Relaxed structures: In5GaP4As2

In In5GaP4As2, one In atom in 10 (next to 2 As and 2 P) was replaced by Mg or Ge. All runs used one cell of 24 atoms, in which the atoms and the lattice relaxed.

In5GaP4As2 (P-4m2), relaxed in r2SCAN+SOC:
{"group": "P-4m2", "cell": {"a": 4.162, "c": 17.755}, "sites": [["As", "2g", 0, 0.5, 0.4109], ["Ga", "1a", 0, 0, 0], ["In", "1c", 0.5, 0.5, 0.5], ["In", "2e", 0, 0, 0.3217], ["In", "2f", 0.5, 0.5, 0.1547], ["P", "2g", 0, 0.5, 0.0708], ["P", "2g", 0, 0.5, 0.7618]]}

Mg substituting for In (next to 2 As and 2 P) in In5GaP4As2 (P-4m2), 1 in 10, relaxed in r2SCAN:
24
Lattice="-4.1146 -4.139 0 4.1146 -4.139 0 0 4.139 17.9662" pbc="T T T"
P 0 -6.211 1.265
P 0 -2.067 1.265
In -2.057 -2.069 2.765
In 2.057 -2.069 2.765
P -2.054 -4.139 4.268
P 2.054 -4.139 4.268
In 0 -4.139 5.773
In 0 0 5.763
As 0 -6.213 7.374
As 0 -2.065 7.374
In -2.057 -2.069 9.004
In 2.057 -2.069 9.004
As -2.022 0 10.589
As 2.022 0 10.589
In 0 -4.139 12.231
Mg 0 0 12.252
P 0 -2.055 13.686
P 0 2.055 13.686
In -2.057 -2.069 15.172
In 2.057 -2.069 15.172
P -2.05 0 16.693
P 2.05 0 16.693
Ga 0 -4.139 17.949
Ga 0 0 17.96

Mg substituting for In (next to 2 As and 2 P) in In5GaP4As2 (P-4m2), 1 in 10, relaxed in PBEsol:
24
Lattice="-4.0969 -4.1223 0 4.0969 -4.1223 0 0 4.1223 17.8959" pbc="T T T"
P 0 -6.187 1.259
P 0 -2.058 1.259
In -2.048 -2.061 2.753
In 2.048 -2.061 2.753
P -2.045 -4.122 4.247
P 2.045 -4.122 4.247
In 0 -4.122 5.745
In 0 0 5.734
As 0 -6.189 7.342
As 0 -2.056 7.342
In -2.048 -2.061 8.967
In 2.048 -2.061 8.967
As -2.01 0 10.549
As 2.01 0 10.549
In 0 -4.122 12.181
Mg 0 0 12.217
P 0 -2.053 13.638
P 0 2.053 13.638
In -2.048 -2.061 15.117
In 2.048 -2.061 15.117
P -2.04 0 16.628
P 2.04 0 16.628
Ga 0 -4.122 17.878
Ga 0 0 17.892

Mg substituting for In (next to 2 As and 2 P) in In5GaP4As2 (P-4m2), 1 in 10, relaxed in r2SCAN+SOC:
24
Lattice="-4.1138 -4.1386 0 4.1138 -4.1386 0 0 4.1386 17.9565" pbc="T T T"
P 0 -6.211 1.265
P 0 -2.067 1.265
In -2.057 -2.069 2.764
In 2.057 -2.069 2.764
P -2.054 -4.139 4.266
P 2.054 -4.139 4.266
In 0 -4.139 5.77
In 0 0 5.76
As 0 -6.213 7.37
As 0 -2.064 7.37
In -2.057 -2.069 8.999
In 2.057 -2.069 8.999
As -2.022 0 10.583
As 2.022 0 10.583
In 0 -4.139 12.225
Mg 0 0 12.245
P 0 -2.055 13.678
P 0 2.055 13.678
In -2.057 -2.069 15.163
In 2.057 -2.069 15.163
P -2.05 0 16.683
P 2.05 0 16.683
Ga 0 -4.139 17.939
Ga 0 0 17.95

Ge substituting for In (next to 2 As and 2 P) in In5GaP4As2 (P-4m2), 1 in 10, relaxed in r2SCAN:
24
Lattice="-4.1555 -4.1606 0 4.1555 -4.1606 0 0 4.1606 17.6813" pbc="T T T"
P 0 -6.24 1.234
P 0 -2.081 1.234
In -2.078 -2.08 2.729
In 2.078 -2.08 2.729
P -2.082 -4.161 4.216
P 2.082 -4.161 4.216
In 0 -4.161 5.694
In 0 0 5.713
As 0 -6.23 7.298
As 0 -2.092 7.298
In -2.078 -2.08 8.886
In 2.078 -2.08 8.886
As -2.005 0 10.5
As 2.005 0 10.5
In 0 -4.161 12.006
Ge 0 0 12.01
P 0 -2.007 13.396
P 0 2.007 13.396
In -2.078 -2.08 14.906
In 2.078 -2.08 14.906
P -2.086 0 16.394
P 2.086 0 16.394
Ga 0 -4.161 17.663
Ga 0 0 17.655

Ge substituting for In (next to 2 As and 2 P) in In5GaP4As2 (P-4m2), 1 in 10, relaxed in PBEsol:
24
Lattice="-4.1427 -4.1456 0 4.1427 -4.1456 0 0 4.1456 17.5716" pbc="T T T"
P 0 -6.213 1.221
P 0 -2.078 1.221
In -2.071 -2.073 2.705
In 2.071 -2.073 2.705
P -2.083 -4.146 4.186
P 2.083 -4.146 4.186
In 0 -4.146 5.64
In 0 0 5.683
As 0 -6.197 7.254
As 0 -2.094 7.254
In -2.071 -2.073 8.833
In 2.071 -2.073 8.833
As -1.991 0 10.446
As 1.991 0 10.446
In 0 -4.146 11.939
Ge 0 0 11.945
P 0 -1.991 13.313
P 0 1.991 13.313
In -2.071 -2.073 14.816
In 2.071 -2.073 14.816
P -2.084 0 16.292
P 2.084 0 16.292
Ga 0 0 17.536
Ga 0 -4.146 17.556

Ge substituting for In (next to 2 As and 2 P) in In5GaP4As2 (P-4m2), 1 in 10, relaxed in r2SCAN+SOC:
24
Lattice="-4.1527 -4.1585 0 4.1527 -4.1585 0 0 4.1585 17.6857" pbc="T T T"
P 0 -6.238 1.236
P 0 -2.079 1.236
In -2.076 -2.079 2.731
In 2.076 -2.079 2.731
P -2.079 -4.159 4.217
P 2.079 -4.159 4.217
In 0 -4.159 5.698
In 0 0 5.712
As 0 -6.228 7.298
As 0 -2.089 7.298
In -2.076 -2.079 8.886
In 2.076 -2.079 8.886
As -2.006 0 10.499
As 2.006 0 10.499
In 0 -4.159 12.007
Ge 0 0 12.013
P 0 -2.01 13.402
P 0 2.01 13.402
In -2.076 -2.079 14.91
In 2.076 -2.079 14.91
P -2.084 0 16.399
P 2.084 0 16.399
Ga 0 -4.159 17.668
Ga 0 0 17.661
